Relaxed structures: AlPS4

In AlPS4, every S atom was replaced by O, Se or Te. Each began in the structure of AlPS4, and the atoms and the lattice relaxed within its symmetry.

AlPO4 (I-42m), unstable to distortion according to a learned potential, relaxed in r2SCAN+D3(BJ) (VASP):
{"group": "I-42m", "cell": {"a": 5.399, "c": 4.821}, "sites": [["Al", "2b", 0, 0, 0.5], ["O", "8i", 0.1529, 0.1529, 0.789], ["P", "2a", 0, 0, 0]]}

AlPO4 (I-42m), unstable to distortion according to a learned potential, relaxed in rev-vdW-DF2 (VASP):
{"group": "I-42m", "cell": {"a": 5.455, "c": 4.868}, "sites": [["Al", "2b", 0, 0, 0.5], ["O", "8i", 0.1528, 0.1528, 0.7886], ["P", "2a", 0, 0, 0]]}

AlPSe4 (I222), relaxed in r2SCAN+D3(BJ) (VASP):
{"group": "I222", "cell": {"a": 5.951, "b": 5.977, "c": 9.411}, "sites": [["Al", "2b", 0, 0.5, 0.5], ["P", "2a", 0, 0, 0], ["Se", "8k", 0.2275, 0.2134, 0.1282]]}

AlPSe4 (I222), relaxed in rev-vdW-DF2 (VASP):
{"group": "I222", "cell": {"a": 5.921, "b": 6.002, "c": 9.303}, "sites": [["Al", "2d", 0, 0.5, 0], ["P", "2a", 0, 0, 0], ["Se", "8k", 0.22, 0.2281, 0.869]]}

AlPTe4 (I222), relaxed in r2SCAN+D3(BJ) (VASP):
{"group": "I222", "cell": {"a": 6.497, "b": 6.606, "c": 9.57}, "sites": [["Al", "2b", 0, 0.5, 0.5], ["P", "2a", 0, 0, 0], ["Te", "8k", 0.2318, 0.2217, 0.1367]]}

AlPTe4 (I222), relaxed in rev-vdW-DF2 (VASP):
{"group": "I222", "cell": {"a": 6.298, "b": 6.461, "c": 9.522}, "sites": [["Al", "2d", 0, 0.5, 0], ["P", "2a", 0, 0, 0], ["Te", "8k", 0.2391, 0.2326, 0.8575]]}

AlPSe4 (I222), held on the lattice of AlPS4, relaxed in r2SCAN+D3(BJ) (VASP):
{"group": "I222", "cell": {"a": 5.617, "b": 5.634, "c": 9.175}, "sites": [["Al", "2d", 0, 0.5, 0], ["P", "2a", 0, 0, 0], ["Se", "8k", 0.2327, 0.2282, 0.8663]]}

AlPSe4 (I222), held on the lattice of AlPS4, relaxed in rev-vdW-DF2 (VASP):
{"group": "I222", "cell": {"a": 5.574, "b": 5.683, "c": 9.124}, "sites": [["Al", "2d", 0, 0.5, 0], ["P", "2a", 0, 0, 0], ["Se", "8k", 0.239, 0.2288, 0.8633]]}
